Relaxed structures: Ag4SSe

In Ag4SSe, one S atom in 4 was replaced by As, Sb or Bi. All runs used one cell of 24 atoms, in which the atoms and the lattice relaxed.

As substituting for S in Ag4SSe (Amm2), 1 in 4, relaxed in PBE (VASP):
{"group": "Fmm2", "cell": {"a": 9.067, "b": 16.198, "c": 15.732}, "sites": [["Ag", "4a", 0, 0, 0.0139], ["Ag", "4a", 0, 0, 0.5046], ["Ag", "8b", 0.25, 0.25, 0.2401], ["Ag", "8c", 0, 0.1215, 0.2492], ["Ag", "8c", 0, 0.1254, 0.7553], ["Ag", "8c", 0, 0.2494, 0.99], ["Ag", "8d", 0.2441, 0, 0.7586], ["Ag", "16e", 0.2481, 0.1214, 0.0001], ["As", "4a", 0, 0, 0.8482], ["S", "4a", 0, 0, 0.3362], ["S", "8d", 0.2461, 0, 0.589], ["Se", "8b", 0.25, 0.25, 0.4087], ["Se", "8c", 0, 0.2485, 0.1574]]}

Sb substituting for S in Ag4SSe (Amm2), 1 in 4, spin-polarized, relaxed in PBE (VASP):
{"group": "Fmm2", "cell": {"a": 9.081, "b": 16.178, "c": 15.879}, "sites": [["Ag", "4a", 0, 0, 0.0361], ["Ag", "4a", 0, 0, 0.4963], ["Ag", "8b", 0.25, 0.25, 0.2394], ["Ag", "8c", 0, 0.1215, 0.2471], ["Ag", "8c", 0, 0.1278, 0.7544], ["Ag", "8c", 0, 0.25, 0.4888], ["Ag", "8d", 0.2439, 0, 0.7548], ["Ag", "16e", 0.2469, 0.1211, 0.9997], ["S", "4a", 0, 0, 0.3332], ["S", "8d", 0.2372, 0, 0.5897], ["Sb", "4a", 0, 0, 0.86], ["Se", "8b", 0.25, 0.25, 0.4083], ["Se", "8c", 0, 0.2474, 0.1553]]}

Bi substituting for S in Ag4SSe (Amm2), 1 in 4, spin-polarized, relaxed in PBE (VASP):
{"group": "Fmm2", "cell": {"a": 8.984, "b": 16.041, "c": 16.092}, "sites": [["Ag", "4a", 0, 0, 0.515], ["Ag", "4a", 0, 0, 0.9222], ["Ag", "8b", 0.25, 0.25, 0.2596], ["Ag", "8c", 0, 0.1212, 0.7604], ["Ag", "8c", 0, 0.1244, 0.2451], ["Ag", "8c", 0, 0.2456, 0.5103], ["Ag", "8d", 0.2389, 0, 0.2463], ["Ag", "16e", 0.24, 0.1185, 0.0047], ["Bi", "4a", 0, 0, 0.124], ["S", "4a", 0, 0, 0.6729], ["S", "8d", 0.228, 0, 0.4119], ["Se", "8b", 0.25, 0.25, 0.0935], ["Se", "8c", 0, 0.2486, 0.3466]]}
